Relaxed structures: V5B2Si

In V5B2Si, every V atom was replaced by Ti or Mo. Each began in the structure of V5B2Si, and the atoms and the lattice relaxed within its symmetry.

Ti5B2Si (I4/mcm), relaxed in r2SCAN (VASP):
{"group": "I4/mcm", "cell": {"a": 6.083, "c": 11.592}, "sites": [["B", "8h", 0.108, 0.392, 0], ["Si", "4a", 0, 0, 0.25], ["Ti", "4c", 0, 0, 0], ["Ti", "16l", 0.1771, 0.3229, 0.3664]]}

Ti5B2Si (I4/mcm), relaxed in PBEsol (ABINIT):
{"group": "I4/mcm", "cell": {"a": 6.049, "c": 11.476}, "sites": [["B", "8h", 0.1081, 0.3919, 0], ["Si", "4a", 0, 0, 0.25], ["Ti", "4c", 0, 0, 0], ["Ti", "16l", 0.1768, 0.3232, 0.3666]]}

Ti5B2Si (I4/mcm), relaxed in LDA (CP2K):
{"group": "I4/mcm", "cell": {"a": 5.994, "c": 11.35}, "sites": [["B", "8h", 0.1077, 0.3923, 0], ["Si", "4a", 0, 0, 0.25], ["Ti", "4c", 0, 0, 0], ["Ti", "16l", 0.1762, 0.3238, 0.3665]]}

Mo5B2Si (I4/mcm), relaxed in LDA (Quantum ESPRESSO):
{"group": "I4/mcm", "cell": {"a": 5.967, "c": 10.95}, "sites": [["B", "8h", 0.1219, 0.3781, 0], ["Mo", "4c", 0, 0, 0], ["Mo", "16l", 0.1636, 0.3364, 0.3605], ["Si", "4a", 0, 0, 0.25]]}

Ti5B2Si (I4/mcm), held on the lattice of V5B2Si, relaxed in r2SCAN (VASP):
{"group": "I4/mcm", "cell": {"a": 5.758, "c": 10.707}, "sites": [["B", "8h", 0.1106, 0.3894, 0], ["Si", "4a", 0, 0, 0.25], ["Ti", "4c", 0, 0, 0], ["Ti", "16l", 0.1727, 0.3273, 0.3619]]}

Ti5B2Si (I4/mcm), held on the lattice of V5B2Si, relaxed in PBEsol (ABINIT):
{"group": "I4/mcm", "cell": {"a": 5.735, "c": 10.673}, "sites": [["B", "8h", 0.1106, 0.3894, 0], ["Si", "4a", 0, 0, 0.25], ["Ti", "4c", 0, 0, 0], ["Ti", "16l", 0.1728, 0.3272, 0.362]]}

Ti5B2Si (I4/mcm), held on the lattice of V5B2Si, relaxed in LDA (CP2K):
{"group": "I4/mcm", "cell": {"a": 5.678, "c": 10.573}, "sites": [["B", "8h", 0.1101, 0.3899, 0], ["Si", "4a", 0, 0, 0.25], ["Ti", "4c", 0, 0, 0], ["Ti", "16l", 0.1726, 0.3274, 0.362]]}
